Relaxed structures: NbRu3O8

Biaxial strain was applied to NbRu3O8 in the (100) plane. Positive strain is tensile. Indices refer to the conventional cell of the ordered crystal (Cmmm). On the tetragonal axes of the simpler crystal in which Nb and Ru aren't told apart, (100) is of the type {110}. The atoms and the rest of the lattice relaxed, so that the only stress is the imposed one.

NbRu3O8 (Cmmm), -2% biaxial strain in the (100) plane, relaxed in PBE (VASP):
{"group": "Cmmm", "cell": {"a": 6.65, "b": 6.744, "c": 5.705}, "sites": [["Nb", "2a", 0, 0, 0], ["O", "4i", 0, 0.3069, 0], ["O", "4j", 0, 0.2817, 0.5], ["O", "8o", 0.2069, 0, 0.2455], ["Ru", "2d", 0, 0, 0.5], ["Ru", "4l", 0, 0.5, 0.2708]]}

NbRu3O8 (Cmmm), -1% biaxial strain in the (100) plane, relaxed in PBE (VASP):
{"group": "Cmmm", "cell": {"a": 6.715, "b": 6.718, "c": 5.763}, "sites": [["Nb", "2a", 0, 0, 0], ["O", "4g", 0.192, 0.5, 0], ["O", "4h", 0.2177, 0.5, 0.5], ["O", "8n", 0, 0.206, 0.2451], ["Ru", "2d", 0, 0, 0.5], ["Ru", "4l", 0, 0.5, 0.2705]]}

NbRu3O8 (Cmmm), +1% biaxial strain in the (100) plane, relaxed in PBE (VASP):
{"group": "Cmmm", "cell": {"a": 6.65, "b": 6.853, "c": 5.88}, "sites": [["Nb", "2a", 0, 0, 0], ["O", "4g", 0.1899, 0.5, 0], ["O", "4h", 0.2153, 0.5, 0.5], ["O", "8n", 0, 0.2039, 0.2442], ["Ru", "2d", 0, 0, 0.5], ["Ru", "4l", 0, 0.5, 0.2679]]}

NbRu3O8 (Cmmm), +2% biaxial strain in the (100) plane, relaxed in PBE (VASP):
{"group": "Cmmm", "cell": {"a": 6.614, "b": 6.921, "c": 5.938}, "sites": [["Nb", "2a", 0, 0, 0], ["O", "4g", 0.1888, 0.5, 0], ["O", "4h", 0.2133, 0.5, 0.5], ["O", "8n", 0, 0.2027, 0.2435], ["Ru", "2d", 0, 0, 0.5], ["Ru", "4l", 0, 0.5, 0.266]]}

NbRu3O8 (Cmmm), +2% biaxial strain in the (100) plane, other dimensions held, relaxed in PBE (VASP):
{"group": "Cmmm", "cell": {"a": 6.684, "b": 6.921, "c": 5.938}, "sites": [["Nb", "2a", 0, 0, 0], ["O", "4g", 0.189, 0.5, 0], ["O", "4h", 0.2143, 0.5, 0.5], ["O", "8n", 0, 0.2025, 0.2435], ["Ru", "2d", 0, 0, 0.5], ["Ru", "4l", 0, 0.5, 0.2668]]}
